Relaxed structures: SnS2

Biaxial strain was applied to SnS2 in the (0001) plane. Positive strain is tensile. The atoms and the rest of the lattice relaxed, so that the only stress is the imposed one.

SnS2 (P-3m1), relaxed in PBE+D3(BJ) (Quantum ESPRESSO):
{"group": "P-3m1", "cell": {"a": 3.668, "c": 5.782}, "sites": [["S", "2d", "1/3", "2/3", 0.2557], ["Sn", "1a", 0, 0, 0]]}

SnS2 (P-3m1), -0.75% biaxial strain in the (0001) plane, relaxed in PBE+D3(BJ) (VASP) (doubtful):
{"group": "P-3m1", "cell": {"a": 3.64, "c": 5.837}, "sites": [["S", "2d", "1/3", "2/3", 0.2549], ["Sn", "1a", 0, 0, 0]]}

SnS2 (P-3m1), -0.75% biaxial strain in the (0001) plane, relaxed in LDA (VASP):
{"group": "P-3m1", "cell": {"a": 3.612, "c": 5.76}, "sites": [["S", "2d", "1/3", "2/3", 0.2572], ["Sn", "1a", 0, 0, 0]]}

SnS2 (P-3m1), -0.75% biaxial strain in the (0001) plane, relaxed in r2SCAN+rVV10 (VASP):
{"group": "P-3m1", "cell": {"a": 3.63, "c": 6.0}, "sites": [["S", "2d", "1/3", "2/3", 0.2458], ["Sn", "1a", 0, 0, 0]]}

SnS2 (P-3m1), +0.75% biaxial strain in the (0001) plane, relaxed in PBE+D3(BJ) (Quantum ESPRESSO):
{"group": "P-3m1", "cell": {"a": 3.695, "c": 5.741}, "sites": [["S", "2d", "1/3", "2/3", 0.2558], ["Sn", "1a", 0, 0, 0]]}

SnS2 (P-3m1), +0.75% biaxial strain in the (0001) plane, relaxed in LDA (VASP):
{"group": "P-3m1", "cell": {"a": 3.666, "c": 5.665}, "sites": [["S", "2d", "1/3", "2/3", 0.2579], ["Sn", "1a", 0, 0, 0]]}

SnS2 (P-3m1), +0.75% biaxial strain in the (0001) plane, relaxed in r2SCAN+rVV10 (VASP):
{"group": "P-3m1", "cell": {"a": 3.685, "c": 5.929}, "sites": [["S", "2d", "1/3", "2/3", 0.2454], ["Sn", "1a", 0, 0, 0]]}

SnS2 (P-3m1), +1.5% biaxial strain in the (0001) plane, relaxed in PBE+D3(BJ) (VASP) (doubtful):
{"group": "P-3m1", "cell": {"a": 3.722, "c": 5.717}, "sites": [["S", "2d", "1/3", "2/3", 0.2552], ["Sn", "1a", 0, 0, 0]]}

SnS2 (P-3m1), +1.5% biaxial strain in the (0001) plane, relaxed in LDA (VASP):
{"group": "P-3m1", "cell": {"a": 3.693, "c": 5.612}, "sites": [["S", "2d", "1/3", "2/3", 0.2586], ["Sn", "1a", 0, 0, 0]]}

SnS2 (P-3m1), +1.5% biaxial strain in the (0001) plane, relaxed in r2SCAN+rVV10 (VASP):
{"group": "P-3m1", "cell": {"a": 3.712, "c": 5.89}, "sites": [["S", "2d", "1/3", "2/3", 0.2454], ["Sn", "1a", 0, 0, 0]]}

SnS2 (P-3m1), +1.5% biaxial strain in the (0001) plane, other dimensions held, relaxed in PBE+D3(BJ) (Quantum ESPRESSO):
{"group": "P-3m1", "cell": {"a": 3.723, "c": 5.781}, "sites": [["S", "2d", "1/3", "2/3", 0.2528], ["Sn", "1a", 0, 0, 0]]}

SnS2 (P-3m1), +1.5% biaxial strain in the (0001) plane, other dimensions held, relaxed in LDA (VASP):
{"group": "P-3m1", "cell": {"a": 3.693, "c": 5.716}, "sites": [["S", "2d", "1/3", "2/3", 0.2542], ["Sn", "1a", 0, 0, 0]]}

SnS2 (P-3m1), +1.5% biaxial strain in the (0001) plane, other dimensions held, relaxed in r2SCAN+rVV10 (VASP):
{"group": "P-3m1", "cell": {"a": 3.712, "c": 5.966}, "sites": [["S", "2d", "1/3", "2/3", 0.2426], ["Sn", "1a", 0, 0, 0]]}
